Crystal record: Er6Fe16Si7 (Fm-3m)

The starting structure is that of Zr6Ni16Ge7 (Fm-3m), with Zr replaced by Er, Ni replaced by Fe, and Ge replaced by Si.

Method
VASP relaxed the atoms and the lattice in PBE, with PBE PAW potentials (Si, Fe_pv, Er_3), a 520 eV cutoff, Gaussian smearing of 0.1 eV and 4×4×4 k-points along the computed cell's own vectors. The spins are collinear and spin–orbit coupling is left out, so no moment has an orbital part. An atom's moment is the part within a sphere round it, so the atoms' moments needn't add up to the cell's. In a test, such moments on V to Ni lay typically 0.2 to 0.4 μB from measured ordered moments. In a test, a search of spin orders like the one below ended with antiparallel spins for three in four known antiferromagnets, and with parallel ones for seven in eight ferromagnets.

Computing times, on virtual CPUs of a shared Intel Xeon server
Method | k-points | Work | Runs | Total CPU time
PBE (VASP) | 4×4×4 | 1 cell of 29 atoms, relaxed | 4 | 6.5 h
A total includes any relaxation, mostly from another method's geometry, and further runs for band edges, spin states, other properties or references, whose cells and meshes can differ.

The 4f electrons of Er are frozen in the core, as in Er³⁺, so no computed moment includes theirs. By Hund's rules the free ion has 9 μB, from spin and orbit together, and a crystal's field can lower that. The PBE formation energy is against the pure elements, each relaxed by the same method, and has no fitted corrections. In a test on known compounds, such values lay typically 0.05 eV per atom from measured enthalpies, and over 0.18 in one case of ten. It doesn't show whether the crystal is stable against other compounds.

Structure
The crystal is cubic, Fm-3m (No. 225), with a = 11.710 Å. These and the sites are of the conventional cell, and the computed one has 29 atoms.

Element | Site | Position | Spin moment in PBE, without the 4f electrons of Er (μB)
Si | 24d | 0, 1/4, 1/4 | −0.01
Si | 4b | 0, 0, 1/2 | −0.04
Fe | 32f | 0.1239, 0.1239, 0.3761 | 1.39
Fe | 32f | 0.1786, 0.1786, 0.1786 | −0.18
Er | 24e | 0, 0, 0.2088 | −0.08

Results
Property | Method and value
Net spin moment of the 29-atom cell, without the 4f electrons of Er | PBE gives 8.98 μB
Formation energy | PBE gives −0.420 eV/atom
Volume | PBE gives 13.84 Å³ per atom

In PBE the state given has antiparallel spins that don't cancel, and no gap or one of under 0.1 eV. Its spins started with sizes of 3 μB on Fe. The crystal was first relaxed from a start with parallel spins, and two other patterns of signs were then tried at that geometry. The first state is the one given. The nearest other had antiparallel spins that don't cancel, with a net moment of 7.32 μB for this cell, and lay 6 meV per atom of Fe above it. So small a difference leaves the true order open. The relaxation kept the symmetry of the atoms and their starting spins. Any distortions of under 0.02 Å were then averaged out.